SnSi3O8 (C2)

The starting structure is that of SiO2 (P4_12_12), with 1/4 of the Si replaced by Sn in one ordered arrangement.

How was it computed?
We optimised the atoms and lattice with plane-wave PBEsol in VASP, keeping the symmetry. We then ran the hybrid HSE06@PBE (GPAW) and r2SCAN+rVV10 (VASP) on the result. For comparison we relaxed it with the machine-learned potential SevenNet-0.

Computing times, on virtual CPUs of a shared server
Method | k-points | One run
PBEsol (VASP) | 5×5×4 | not given
r2SCAN+rVV10 (VASP) | 5×5×4 | not given
HSE06@PBE (GPAW) | 3×3×2 | 1.7 min on 4 CPUs
SevenNet-0 | n/a | under 1 s on 1 CPU
One run is the wall time to compute the 12-atom cell from scratch, at fixed geometry with those k-points, plus any analysis of its bands, orbitals and charges, which differs between methods.

Where are the atoms?
The crystal is monoclinic, C2 (No. 5), with a = 7.219 Å, b = 7.181 Å, c = 7.238 Å, β = 90.4°. Its sites are O 4c (0.209, 0.038, 0.063), 4c (0.338, 0.444, 0.578), 4c (0.045, 0.330, 0.771), 4c (0.421, 0.184, 0.332); Si 4c (0.309, 0.000, 0.263), 2b (0, 0.810, 1/2); Sn 2a (0, 0.198, 0). Si has 4 O at 1.62 to 1.64 Å; Sn has 4 O at 1.94 to 1.95 Å.

What is known of its stability?
At 0 K, SevenNet-0 finds no imaginary vibration in a supercell of 48 atoms.

What does the calculation predict?
Property | Method and value
Band gap (eV) | PBEsol gives 3.52, HSE06@PBE gives 5.43, r2SCAN+rVV10 gives 4.14
Formation energy (eV/atom) | PBEsol gives −2.496, SevenNet-0 gives −2.465
Volume per atom (Å³) | PBEsol gives 15.63, SevenNet-0 gives 16.54
Bulk modulus (GPa) | SevenNet-0 gives 12
Harmonic-mean electron mass (m_e) | PBEsol gives 0.750, r2SCAN+rVV10 gives 0.714

In PBEsol the gap is direct; the valence edge is mainly O p; the conduction edge is mainly O p, Sn s and O s.